Relaxed structures: WMoSe2Te2

In WMoSe2Te2, one Te atom in 12 (site 3 of 4) was replaced by Sb or Bi. All runs used one cell of 36 atoms, in which the atoms and the lattice relaxed.

WMoSe2Te2 (P3m1), relaxed in rev-vdW-DF2 (VASP):
{"group": "P3m1", "cell": {"a": 3.418, "c": 27.129}, "sites": [["Mo", "1b", "1/3", "2/3", 0.8653], ["Mo", "1c", "2/3", "1/3", 0.1305], ["Se", "1b", "1/3", "2/3", 0.1904], ["Se", "1b", "1/3", "2/3", 0.6905], ["Se", "1c", "2/3", "1/3", 0.4402], ["Se", "1c", "2/3", "1/3", 0.8054], ["Te", "1b", "1/3", "2/3", 0.0614], ["Te", "1b", "1/3", "2/3", 0.561], ["Te", "1c", "2/3", "1/3", 0.3106], ["Te", "1c", "2/3", "1/3", 0.9343], ["W", "1b", "1/3", "2/3", 0.38], ["W", "1c", "2/3", "1/3", 0.6303]]}

Sb substituting for Te (site 3 of 4) in WMoSe2Te2 (P3m1), 1 in 12, spin-polarized, relaxed in rev-vdW-DF2 (VASP):
{"group": "P31m", "cell": {"a": 5.913, "c": 27.078}, "sites": [["Mo", "1a", 0, 0, 0.1355], ["Mo", "2b", "1/3", "2/3", 0.1355], ["Mo", "3c", 0, 0.3333, 0.8696], ["Sb", "1a", 0, 0, 0.4425], ["Se", "1a", 0, 0, 0.3081], ["Se", "1a", 0, 0, 0.8096], ["Se", "2b", "1/3", "2/3", 0.3088], ["Se", "2b", "1/3", "2/3", 0.8096], ["Se", "3c", 0, 0.3331, 0.5592], ["Se", "3c", 0, 0.3334, 0.1955], ["Te", "1a", 0, 0, 0.9389], ["Te", "2b", "1/3", "2/3", 0.4382], ["Te", "2b", "1/3", "2/3", 0.9389], ["Te", "3c", 0, 0.3333, 0.689], ["Te", "3c", 0, 0.3333, 0.0664], ["W", "1a", 0, 0, 0.6194], ["W", "2b", "1/3", "2/3", 0.6195], ["W", "3c", 0, 0.329, 0.3686]]}

Bi substituting for Te (site 3 of 4) in WMoSe2Te2 (P3m1), 1 in 12, relaxed in rev-vdW-DF2 (VASP):
{"group": "P31m", "cell": {"a": 5.911, "c": 27.228}, "sites": [["Bi", "1a", 0, 0, 0.4461], ["Mo", "1a", 0, 0, 0.1346], ["Mo", "2b", "1/3", "2/3", 0.1346], ["Mo", "3c", 0, 0.3333, 0.8701], ["Se", "1a", 0, 0, 0.3064], ["Se", "1a", 0, 0, 0.8104], ["Se", "2b", "1/3", "2/3", 0.3075], ["Se", "2b", "1/3", "2/3", 0.8104], ["Se", "3c", 0, 0.3334, 0.1943], ["Se", "3c", 0, 0.334, 0.5612], ["Te", "1a", 0, 0, 0.939], ["Te", "2b", "1/3", "2/3", 0.4358], ["Te", "2b", "1/3", "2/3", 0.939], ["Te", "3c", 0, 0.3331, 0.6905], ["Te", "3c", 0, 0.3333, 0.0658], ["W", "1a", 0, 0, 0.6212], ["W", "2b", "1/3", "2/3", 0.6213], ["W", "3c", 0, 0.3269, 0.3665]]}
